Relaxed structures: Li3TaO4

In Li3TaO4, every Ta atom was replaced by P, As or Sb. Each began in the structure of Li3TaO4, and the atoms and the lattice relaxed within its symmetry.

Li3TaO4 (I4/mmm), unstable to distortion according to a learned potential, relaxed in PBEsol (Quantum ESPRESSO):
{"group": "I4/mmm", "cell": {"a": 4.086, "c": 8.484}, "sites": [["Li", "2b", 0, 0, 0.5], ["Li", "4d", 0, 0.5, 0.25], ["O", "4c", 0, 0.5, 0], ["O", "4e", 0, 0, 0.2266], ["Ta", "2a", 0, 0, 0]]}

Li3AsO4 (I4/mmm), held on the lattice of Li3TaO4, relaxed in PBEsol (Quantum ESPRESSO):
{"group": "I4/mmm", "cell": {"a": 4.086, "c": 8.482}, "sites": [["As", "2a", 0, 0, 0], ["Li", "2b", 0, 0, 0.5], ["Li", "4d", 0, 0.5, 0.25], ["O", "4c", 0, 0.5, 0], ["O", "4e", 0, 0, 0.2059]]}
